Relaxed structures: Hf2NiZnN

Films of Hf2NiZnN with (100) faces were cut to different thicknesses. Each has the bulk's composition, and bare surfaces. Indices refer to the conventional cell of the ordered crystal (P4/nmm). The in-plane lattice was held at the bulk's, and all atoms relaxed.

The (100) surface of Hf2NiZnN (P4/nmm), 6.8 Å film, relaxed in r2SCAN:
20
Lattice="3.4172 0 0 0 11.7846 0 0 0 18.0862" pbc="T T F"
Zn 0 11.705 6.216
Ni 1.709 9.73 6.315
Hf 1.709 2.752 6.468
N 1.709 4.793 6.784
Hf 1.709 6.942 6.805
Ni 0 1.871 7.999
Hf 0 9.288 8.116
Zn 1.709 11.751 8.107
Hf 0 4.771 8.245
N 0 7.011 8.157
Hf 1.709 7.013 9.841
N 1.709 4.774 9.929
Zn 0 0.034 9.98
Hf 1.709 2.496 9.97
Ni 1.709 9.914 10.087
Hf 0 4.843 11.281
N 0 6.992 11.303
Hf 0 9.033 11.618
Ni 0 2.055 11.771
Zn 1.709 0.08 11.87

The (100) surface of Hf2NiZnN (P4/nmm), 6.8 Å film, relaxed in PBEsol:
20
Lattice="3.3908 0 0 0 11.793 0 0 0 18.0862" pbc="T T F"
Zn 0 11.696 6.215
Ni 1.695 9.736 6.331
Hf 1.695 2.768 6.484
N 1.695 4.801 6.784
Hf 1.695 6.94 6.824
Ni 0 1.852 8.01
Hf 0 9.275 8.141
Zn 1.695 11.74 8.106
N 0 7.025 8.174
Hf 0 4.792 8.253
Hf 1.695 7.001 9.834
Hf 1.695 2.518 9.945
N 1.695 4.769 9.913
Zn 0 0.053 9.981
Ni 1.695 9.941 10.076
Hf 0 4.853 11.262
N 0 6.992 11.302
Hf 0 9.025 11.602
Ni 0 2.057 11.755
Zn 1.695 0.097 11.871

The (100) surface of Hf2NiZnN (P4/nmm), 8.5 Å film, relaxed in r2SCAN:
25
Lattice="3.4172 0 0 0 11.7846 0 0 0 19.7815" pbc="T T F"
Zn 0 11.638 6.115
Ni 1.709 9.682 6.299
Hf 1.709 2.823 6.425
N 1.709 4.84 6.835
Hf 1.709 6.97 6.871
Ni 0 1.893 7.924
Zn 1.709 0.011 7.991
Hf 0 9.296 8.106
N 0 6.994 8.234
Hf 0 4.748 8.309
Zn 0 0.11 9.891
Hf 1.709 2.522 9.891
N 1.709 4.755 9.891
Hf 1.709 7.005 9.891
Ni 1.709 10.019 9.891
Hf 0 4.748 11.473
N 0 6.994 11.548
Hf 0 9.296 11.676
Zn 1.709 0.011 11.791
Ni 0 1.893 11.857
N 1.709 4.84 12.947
Hf 1.709 6.97 12.91
Hf 1.709 2.823 13.356
Ni 1.709 9.682 13.482
Zn 0 11.638 13.666

The (100) surface of Hf2NiZnN (P4/nmm), 8.5 Å film, relaxed in PBEsol:
25
Lattice="3.3908 0 0 0 11.793 0 0 0 19.7815" pbc="T T F"
Zn 0 11.636 6.12
Ni 1.695 9.693 6.319
Hf 1.695 2.83 6.452
N 1.695 4.844 6.839
Hf 1.695 6.971 6.892
Ni 0 1.886 7.956
Zn 1.695 11.792 7.992
Hf 0 9.284 8.127
Hf 0 4.772 8.311
N 0 7.011 8.251
Zn 0 0.124 9.891
Hf 1.695 2.544 9.891
N 1.695 4.748 9.891
Hf 1.695 6.984 9.891
Ni 1.695 10.047 9.891
Hf 0 4.772 11.47
N 0 7.011 11.531
Hf 0 9.284 11.654
Ni 0 1.886 11.826
Zn 1.695 11.792 11.789
N 1.695 4.844 12.942
Hf 1.695 6.971 12.889
Hf 1.695 2.83 13.33
Ni 1.695 9.693 13.462
Zn 0 11.636 13.662

The (100) surface of Hf2NiZnN (P4/nmm), 10.2 Å film, relaxed in r2SCAN:
30
Lattice="3.4172 0 0 0 11.7846 0 0 0 21.4769" pbc="T T F"
Zn 0 11.642 6.06
Ni 1.709 9.689 6.255
Hf 1.709 2.817 6.438
Hf 1.709 6.946 6.847
N 1.709 4.822 6.872
Ni 0 1.881 7.927
Zn 1.709 11.759 7.916
Hf 0 9.248 8.066
Hf 0 4.77 8.338
N 0 6.978 8.282
Zn 0 0.056 9.788
Hf 1.709 2.534 9.872
N 1.709 4.762 9.939
Hf 1.709 7.021 9.893
Ni 1.709 9.981 9.853
N 0 7.022 11.538
Ni 0 1.804 11.624
Hf 0 4.764 11.584
Hf 0 9.25 11.605
Zn 1.709 11.729 11.689
Hf 1.709 7.015 13.139
N 1.709 4.806 13.195
Hf 1.709 2.537 13.411
Zn 0 0.026 13.561
Ni 1.709 9.903 13.55
Hf 0 4.839 14.63
N 0 6.963 14.605
Hf 0 8.967 15.039
Ni 0 2.095 15.222
Zn 1.709 0.143 15.417

The (100) surface of Hf2NiZnN (P4/nmm), 10.2 Å film, relaxed in PBEsol:
30
Lattice="3.3908 0 0 0 11.793 0 0 0 21.4769" pbc="T T F"
Zn 0 11.634 6.076
Ni 1.695 9.701 6.284
Hf 1.695 2.819 6.489
N 1.695 4.821 6.881
Hf 1.695 6.942 6.881
Zn 1.695 11.747 7.929
Ni 0 1.856 7.971
Hf 0 9.232 8.101
Hf 0 4.795 8.349
N 0 7.002 8.304
Zn 0 0.059 9.797
Hf 1.695 2.566 9.869
N 1.695 4.758 9.948
Hf 1.695 7 9.902
Ni 1.695 9.997 9.863
N 0 7.035 11.529
Ni 0 1.796 11.614
Hf 0 4.793 11.575
Hf 0 9.227 11.608
Zn 1.695 11.734 11.68
Hf 1.695 6.998 13.128
N 1.695 4.791 13.173
Hf 1.695 2.561 13.376
Zn 0 0.046 13.547
Ni 1.695 9.937 13.505
Hf 0 4.851 14.596
N 0 6.972 14.596
Hf 0 8.974 14.988
Ni 0 2.092 15.193
Zn 1.695 0.159 15.401

The (100) surface of Hf2NiZnN (P4/nmm), 11.9 Å film, relaxed in r2SCAN:
35
Lattice="3.4172 0 0 0 11.7846 0 0 0 23.1723" pbc="T T F"
Zn 0 11.631 6.041
Ni 1.709 9.677 6.217
Hf 1.709 2.844 6.44
N 1.709 4.847 6.864
Hf 1.709 6.952 6.855
Ni 0 1.884 7.901
Zn 1.709 11.768 7.88
Hf 0 9.259 8.047
Hf 0 4.791 8.348
N 0 6.999 8.301
Zn 0 0.056 9.733
Hf 1.709 2.565 9.841
Ni 1.709 9.976 9.837
Hf 1.709 7.016 9.902
N 1.709 4.789 9.974
Ni 0 1.825 11.586
Hf 0 4.77 11.586
N 0 7.012 11.586
Hf 0 9.211 11.586
Zn 1.709 11.768 11.586
N 1.709 4.789 13.198
Hf 1.709 2.565 13.331
Hf 1.709 7.016 13.271
Ni 1.709 9.976 13.335
Zn 0 0.056 13.439
Hf 0 4.791 14.825
N 0 6.999 14.871
Hf 0 9.259 15.125
Ni 0 1.884 15.272
Zn 1.709 11.768 15.292
N 1.709 4.847 16.309
Hf 1.709 6.952 16.317
Hf 1.709 2.844 16.732
Ni 1.709 9.677 16.955
Zn 0 11.631 17.131

The (100) surface of Hf2NiZnN (P4/nmm), 11.9 Å film, relaxed in PBEsol:
35
Lattice="3.3908 0 0 0 11.793 0 0 0 23.1723" pbc="T T F"
Zn 0 11.593 6.056
Ni 1.695 9.677 6.254
Hf 1.695 2.859 6.486
N 1.695 4.852 6.885
Hf 1.695 6.953 6.898
Ni 0 1.872 7.947
Zn 1.695 11.771 7.893
Hf 0 9.25 8.09
N 0 7.025 8.331
Hf 0 4.819 8.373
Zn 0 0.063 9.745
Hf 1.695 2.592 9.849
Hf 1.695 7.001 9.925
Ni 1.695 9.999 9.852
N 1.695 4.78 9.989
Ni 0 1.828 11.586
Hf 0 4.797 11.586
N 0 7.025 11.586
Hf 0 9.2 11.586
Zn 1.695 11.783 11.586
N 1.695 4.78 13.183
Hf 1.695 7.001 13.248
Hf 1.695 2.592 13.323
Ni 1.695 9.999 13.32
Zn 0 0.063 13.428
Hf 0 4.819 14.799
N 0 7.025 14.841
Hf 0 9.25 15.082
Ni 0 1.872 15.225
Zn 1.695 11.771 15.28
N 1.695 4.852 16.288
Hf 1.695 6.953 16.274
Hf 1.695 2.859 16.687
Ni 1.695 9.677 16.918
Zn 0 11.593 17.117
